Cubic K9NTe3 from first principles

K9NTe3 was built from Li9NS3 (Pm-3m) by replacing S by Te, then replacing Li by K.

Method
We optimised the atoms and lattice with plane-wave PBEsol in VASP, keeping the symmetry. We then ran the hybrid HSE06 (VASP) on the result. For comparison we relaxed it with the machine-learned potential PET-MAD-S 1.6 and r2SCAN (VASP).

Computing times, on virtual CPUs of a shared Intel Xeon server
Method | k-points | One run
PBEsol (VASP) | 4×4×4 | 5.2 min on 1 CPU
r2SCAN (VASP) | 4×4×4 | 3.3 min on 8 CPUs
HSE06 (VASP) | 2×2×2 | 2.8 min on 12 CPUs
PBE0-1/3 (VASP) | 2×2×2 | 7.8 min on 16 CPUs
PET-MAD-S 1.6 | n/a | under 1 s on 1 CPU
One run is the wall time to compute the 13-atom cell from scratch, at fixed geometry with those k-points, plus any analysis of its bands, orbitals and charges, which differs between methods. Semilocal runs correct the energies, forces and stresses of PBE0-1/3 (VASP) for a coarse k-mesh, and a single run's time leaves them out.

Spin-orbit coupling is left out of the properties listed below, though the crystal holds Te.

Structure
The crystal is cubic, Pm-3m (No. 221), with a = 7.759 Å. Its sites are K 1a (0, 0, 0), 8g (0.284, 0.284, 0.284); N 1b (1/2, 1/2, 1/2); Te 3d (0, 0, 1/2).

Stability
At 0 K, PET-MAD-S 1.6 finds no imaginary vibration at the zone centre.

Properties
Property | PBEsol | HSE06 | PET-MAD-S 1.6 | r2SCAN
Band gap (eV) | 0.20 | 0.86 | n/a | 0.45
Formation energy (eV/atom) | −0.557 | n/a | −0.762 | n/a
Volume per atom (Å³) | 35.93 | n/a | 36.74 | 36.86
Bulk modulus (GPa) | 16 | n/a | 17 | 17
Shear modulus (GPa) | 8 | n/a | 8 | 9
Debye temperature from elasticity (K) | 173 | n/a | 174 | 180

The PBEsol gap is so narrow that the bands may be crossed or inverted. PBE0-1/3 typically makes a semiconductor's gap 1.1 eV too wide. The hybrid PBE0-1/3 in the program VASP disagrees on the band gap, giving 1.92 eV.